Relaxed structures: TiO2

One point defect at a time was put into TiO2: O vacancy (3-fold site); O vacancy (2-fold site). The perfect cell has 24 atoms. Its lattice was held, and the atoms relaxed.

A neutral O vacancy (2-fold site) in TiO2 (Pnma), 24-atom cell, relaxed in PBE (VASP):
23
Lattice="-5.9809 3.7728 0 5.9809 3.7728 0 0 -3.7728 -9.065" pbc="T T T"
O -3.058 0.943 -8.336
O 2.976 0.943 -8.325
Ti -2.982 -0.955 -7.841
Ti 2.999 -0.931 -7.841
O -1.495 -0.942 -6.793
O 1.495 -0.927 -6.811
O -1.495 2.828 -6.793
O 1.495 2.814 -6.811
Ti 0 -0.931 -5.762
Ti 0 2.818 -5.762
O 0.049 0.943 -5.278
O 0.094 4.716 -5.267
O -0.186 -0.924 -3.74
O -0.186 2.811 -3.74
Ti -0.032 0.943 -3.269
Ti -0.001 4.716 -3.297
O 1.593 4.716 -2.402
O -1.498 4.716 -2.269
O 1.39 0.943 -2.134
Ti 3.022 4.716 -1.27
Ti -2.992 4.716 -1.242
O -2.821 2.811 -0.8
O 3.16 2.848 -0.8
